Ni2CuAg (Amm2)

Ni2CuAg was modelled from Ni2CuSn (Amm2; itself made from Ni3Sn by substitution) by replacing Sn by Ag.

PBEsol: plane-wave DFT (VASP), gave the structure
PET-OMat-S: machine-learned potential, relaxed for itself

Computing times, on virtual CPUs of a shared server
Method | k-points | One run
PBEsol (VASP) | 8×8×8 | 4 min on 6 CPUs
PET-OMat-S | n/a | under 1 s on 1 CPU
One run is the wall time to compute the 8-atom cell from scratch, at fixed geometry with those k-points, plus any analysis of its bands, orbitals and charges, which differs between methods.

The density of states is a broadened average over interpolated bands, and can be 20% or more from the value at the Fermi level itself. The orbitals' densities at the program's own Fermi level add up to more than the PBEsol density of states. Two such values in three are over 10% too low, and some by half. Bulk Ni2CuAg was computed with parallel spins. At its relaxed geometry under PBEsol, one antiparallel start ends about 25 meV per magnetic atom higher, and no other order was tried.

Property | Method and value
Formation energy (eV/atom) | PBEsol gives 0.179, PET-OMat-S gives 0.183
Spin moment per atom (μB) | PBEsol gives 0.06
Volume per atom (Å³) | PBEsol gives 12.15, PET-OMat-S gives 12.70
Bulk modulus (GPa) | PET-OMat-S gives 146
Density of states at E_F (states/eV per atom) | PBEsol gives 1.06

It has no band gap in PBEsol, and the states at the Fermi level are mainly Ni d.

At 0 K, PET-OMat-S finds no imaginary vibration in a supercell of 64 atoms. In PBEsol it is unstable against its elements.

data_Ni2CuAg
_symmetry_space_group_name_H-M 'Amm2'
_symmetry_Int_Tables_number 38
_cell_length_a 4.212
_cell_length_b 5.2
_cell_length_c 8.879
_cell_angle_alpha 90
_cell_angle_beta 90
_cell_angle_gamma 90
loop_
_atom_site_label
_atom_site_fract_x
_atom_site_fract_y
_atom_site_fract_z
Ni1 0 0 0.8391
Ni2 0 0.2343 0.0845
Ni3 0.5 0 0.158
Cu1 0.5 0.2608 0.4167
Ag1 0.5 0 0.6624
Ag2 0 0 0.3382